Relaxed structures: GeAs2Te4

In GeAs2Te4, one Ge atom in 4 was replaced by S, Cl or Au. All runs used one cell of 28 atoms, in which the atoms and the lattice relaxed.

GeAs2Te4 (R-3m), relaxed in optB88-vdW (CP2K):
{"group": "R-3m", "cell": {"a": 4.197, "c": 40.295}, "sites": [["As", "6c", 0, 0, 0.4245], ["Ge", "3a", 0, 0, 0], ["Te", "6c", 0, 0, 0.1307], ["Te", "6c", 0, 0, 0.2887]]}

S substituting for Ge in GeAs2Te4 (R-3m), 1 in 4, relaxed in r2SCAN+rVV10 (our DFT code):
{"group": "R-3m", "cell": {"a": 8.188, "c": 38.949}, "sites": [["As", "6c", 0, 0, 0.4144], ["As", "18h", 0.0074, 0.5037, 0.4288], ["Ge", "9e", 0, 0.5, 0], ["S", "3a", 0, 0, 0], ["Te", "6c", 0, 0, 0.1348], ["Te", "6c", 0, 0, 0.2885], ["Te", "18h", 0.0012, 0.5006, 0.133], ["Te", "18h", 0.0032, 0.5016, 0.2892]]}

S substituting for Ge in GeAs2Te4 (R-3m), 1 in 4, relaxed in rVV10 (our DFT code):
{"group": "R-3m", "cell": {"a": 8.413, "c": 39.444}, "sites": [["As", "6c", 0, 0, 0.4153], ["As", "18h", 0.0078, 0.5039, 0.4297], ["Ge", "9e", 0, 0.5, 0], ["S", "3a", 0, 0, 0], ["Te", "6c", 0, 0, 0.1355], ["Te", "6c", 0, 0, 0.2877], ["Te", "18h", 0.0002, 0.5001, 0.1339], ["Te", "18h", 0.0028, 0.5014, 0.2886]]}

S substituting for Ge in GeAs2Te4 (R-3m), 1 in 4, relaxed in optB88-vdW (CP2K):
{"group": "R-3m", "cell": {"a": 8.434, "c": 39.185}, "sites": [["As", "6c", 0, 0, 0.4156], ["As", "18h", 0.0084, 0.5042, 0.4298], ["Ge", "9e", 0, 0.5, 0], ["S", "3a", 0, 0, 0], ["Te", "6c", 0, 0, 0.1368], ["Te", "6c", 0, 0, 0.2873], ["Te", "18h", 0.0012, 0.5006, 0.8652], ["Te", "18h", 0.0031, 0.5015, 0.2882]]}

Cl substituting for Ge in GeAs2Te4 (R-3m), 1 in 4, relaxed in r2SCAN+rVV10 (our DFT code):
{"group": "R-3m", "cell": {"a": 8.249, "c": 38.98}, "sites": [["As", "6c", 0, 0, 0.4162], ["As", "18h", 0.0087, 0.5043, 0.4294], ["Cl", "3a", 0, 0, 0], ["Ge", "9e", 0, 0.5, 0], ["Te", "6c", 0, 0, 0.1348], ["Te", "6c", 0, 0, 0.2883], ["Te", "18h", 0.0032, 0.5016, 0.8662], ["Te", "18h", 0.0151, 0.5075, 0.2876]]}

Cl substituting for Ge in GeAs2Te4 (R-3m), 1 in 4, relaxed in rVV10 (our DFT code):
{"group": "R-3m", "cell": {"a": 8.46, "c": 39.493}, "sites": [["As", "6c", 0, 0, 0.417], ["As", "18h", 0.0085, 0.5042, 0.43], ["Cl", "3a", 0, 0, 0], ["Ge", "9e", 0, 0.5, 0], ["Te", "6c", 0, 0, 0.1352], ["Te", "6c", 0, 0, 0.2876], ["Te", "18h", 0.0038, 0.5019, 0.8655], ["Te", "18h", 0.0137, 0.5068, 0.2871]]}

Cl substituting for Ge in GeAs2Te4 (R-3m), 1 in 4, relaxed in optB88-vdW (CP2K):
{"group": "R-3m", "cell": {"a": 8.479, "c": 39.334}, "sites": [["As", "6c", 0, 0, 0.417], ["As", "18h", 0.0091, 0.5045, 0.4301], ["Cl", "3a", 0, 0, 0], ["Ge", "9e", 0, 0.5, 0], ["Te", "6c", 0, 0, 0.1365], ["Te", "6c", 0, 0, 0.2872], ["Te", "18h", 0.0044, 0.5022, 0.8649], ["Te", "18h", 0.0137, 0.5069, 0.2869]]}

Au substituting for Ge in GeAs2Te4 (R-3m), 1 in 4, relaxed in r2SCAN+rVV10 (our DFT code):
{"group": "R-3m", "cell": {"a": 8.161, "c": 39.229}, "sites": [["As", "6c", 0, 0, 0.4191], ["As", "18h", 0.0032, 0.5016, 0.4259], ["Au", "3a", 0, 0, 0], ["Ge", "9e", 0, 0.5, 0], ["Te", "6c", 0, 0, 0.1327], ["Te", "6c", 0, 0, 0.2889], ["Te", "18h", 0.0014, 0.5007, 0.7099], ["Te", "18h", 0.0023, 0.5011, 0.1309]]}

Au substituting for Ge in GeAs2Te4 (R-3m), 1 in 4, relaxed in rVV10 (our DFT code):
{"group": "R-3m", "cell": {"a": 8.39, "c": 39.545}, "sites": [["As", "6c", 0, 0, 0.4205], ["As", "18h", 0.003, 0.5015, 0.4274], ["Au", "3a", 0, 0, 0], ["Ge", "9e", 0, 0.5, 0], ["Te", "6c", 0, 0, 0.1343], ["Te", "6c", 0, 0, 0.288], ["Te", "18h", 0.0022, 0.5011, 0.7107], ["Te", "18h", 0.0026, 0.5013, 0.1324]]}

Au substituting for Ge in GeAs2Te4 (R-3m), 1 in 4, relaxed in optB88-vdW (CP2K):
{"group": "R-3m", "cell": {"a": 8.4, "c": 39.348}, "sites": [["As", "6c", 0, 0, 0.4202], ["As", "18h", 0.0032, 0.5016, 0.4275], ["Au", "3a", 0, 0, 0], ["Ge", "9e", 0, 0.5, 0], ["Te", "6c", 0, 0, 0.1354], ["Te", "6c", 0, 0, 0.2875], ["Te", "18h", 0.0021, 0.5011, 0.1329], ["Te", "18h", 0.0042, 0.5021, 0.7108]]}
